Relaxed structures: La2Rh3AlSi4

One point defect at a time was put into La2Rh3AlSi4: Si vacancy (site 2 of 3); Rh vacancy (5-fold site). The perfect cell has 30 atoms. Its lattice was held, and the atoms relaxed.

La2Rh3AlSi4 (P-4m2), relaxed in r2SCAN (VASP):
{"group": "P-4m2", "cell": {"a": 4.193, "c": 10.205}, "sites": [["Al", "1b", 0.5, 0.5, 0], ["La", "2g", 0, 0.5, 0.7424], ["Rh", "1a", 0, 0, 0], ["Rh", "2g", 0, 0.5, 0.381], ["Si", "1c", 0.5, 0.5, 0.5], ["Si", "1d", 0, 0, 0.5], ["Si", "2g", 0, 0.5, 0.1413]]}

La2Rh3AlSi4 (P-4m2), relaxed in PBEsol (GPAW):
{"group": "P-4m2", "cell": {"a": 4.174, "c": 10.145}, "sites": [["Al", "1b", 0.5, 0.5, 0], ["La", "2g", 0, 0.5, 0.7425], ["Rh", "1a", 0, 0, 0], ["Rh", "2g", 0, 0.5, 0.3805], ["Si", "1c", 0.5, 0.5, 0.5], ["Si", "1d", 0, 0, 0.5], ["Si", "2g", 0, 0.5, 0.1424]]}

A neutral Si vacancy (site 2 of 3) in La2Rh3AlSi4 (P-4m2), 30-atom cell, relaxed in r2SCAN (VASP):
{"group": "C222", "cell": {"a": 5.929, "b": 17.788, "c": 10.205}, "sites": [["Al", "2b", 0, 0.5, 0], ["Al", "4g", 0, 0.1675, 0], ["La", "4k", 0.25, 0.25, 0.7394], ["La", "8l", 0.247, 0.4176, 0.2582], ["Rh", "2a", 0, 0, 0], ["Rh", "4g", 0, 0.334, 0], ["Rh", "4k", 0.25, 0.25, 0.3873], ["Rh", "8l", 0.236, 0.0788, 0.6144], ["Si", "2c", 0, 0.5, 0.5], ["Si", "4h", 0, 0.1641, 0.5], ["Si", "4h", 0, 0.3387, 0.5], ["Si", "4k", 0.25, 0.25, 0.1446], ["Si", "8l", 0.2485, 0.0836, 0.8567]]}

A neutral Si vacancy (site 2 of 3) in La2Rh3AlSi4 (P-4m2), 30-atom cell, relaxed in PBEsol (GPAW):
{"group": "C222", "cell": {"a": 5.903, "b": 17.708, "c": 10.145}, "sites": [["Al", "2b", 0, 0.5, 0], ["Al", "4g", 0, 0.1671, 0], ["La", "4k", 0.25, 0.25, 0.7391], ["La", "8l", 0.2463, 0.4173, 0.2578], ["Rh", "2a", 0, 0, 0], ["Rh", "4g", 0, 0.3342, 0], ["Rh", "4k", 0.25, 0.25, 0.3868], ["Rh", "8l", 0.2302, 0.0767, 0.6131], ["Si", "2c", 0, 0.5, 0.5], ["Si", "4h", 0, 0.1647, 0.5], ["Si", "4h", 0, 0.3396, 0.5], ["Si", "4k", 0.25, 0.25, 0.1456], ["Si", "8l", 0.2489, 0.0837, 0.8543]]}

A neutral Rh vacancy (5-fold site) in La2Rh3AlSi4 (P-4m2), 30-atom cell, relaxed in r2SCAN (VASP):
29
Lattice="4.1927 4.1927 0 -4.1927 8.3853 0 0 0 10.2052" pbc="T T T"
Rh -0.088 4.425 0.008
Al 1.864 6.404 0.01
Al -1.864 10.367 0.01
Rh 0.088 12.346 0.008
Si 2.096 4.193 1.312
Si -2.04 8.358 1.517
Si 2.04 8.412 1.517
La 0 2.096 2.388
La 0.015 6.267 2.714
La -0.015 10.504 2.714
Rh 2.096 4.193 3.75
Rh -2.038 4.131 3.973
Rh -2.155 8.447 3.973
Si -0.091 0.226 5.118
Si 1.871 2.188 5.121
Si 0.091 3.967 5.118
Si 2.321 6.197 5.121
Si -2.096 6.289 5.138
Si 0 8.385 5.137
Rh 0.116 6.183 6.213
Rh -0.116 10.587 6.213
La -2.031 4.141 7.5
La -2.161 8.437 7.5
La 2.096 4.193 7.667
Si -0.059 6.364 8.633
Si 0.059 10.407 8.633
Si 0 2.096 9.181
Al -2.096 6.289 10.185
Rh 0 8.385 10.177

A neutral Rh vacancy (5-fold site) in La2Rh3AlSi4 (P-4m2), 30-atom cell, relaxed in PBEsol (GPAW):
29
Lattice="4.1738 4.1738 0 -4.1738 8.3476 0 0 0 10.1448" pbc="T T T"
Rh -0.088 4.376 0.002
Al 1.874 6.36 0.003
Al -1.874 10.335 0.003
Rh 0.088 12.319 0.002
Si 2.087 4.174 1.335
Si -2.03 8.32 1.509
Si 2.03 8.375 1.509
La 0 2.087 2.387
La 0.026 6.231 2.694
La -0.026 10.464 2.694
Rh 2.087 4.174 3.771
Rh -2.038 4.131 3.93
Rh -2.136 8.391 3.93
Si -0.064 0.251 5.111
Si 1.841 2.145 5.117
Si 0.064 3.923 5.111
Si 2.333 6.202 5.117
Si -2.087 6.261 5.107
Si 0 8.348 5.105
Rh 0.115 6.147 6.168
Rh -0.115 10.548 6.168
La -2.038 4.133 7.463
La -2.136 8.388 7.463
La 2.087 4.174 7.609
Si -0.059 6.328 8.568
Si 0.059 10.367 8.568
Si 0 2.087 9.061
Al -2.087 6.261 10.12
Rh 0 8.348 10.117
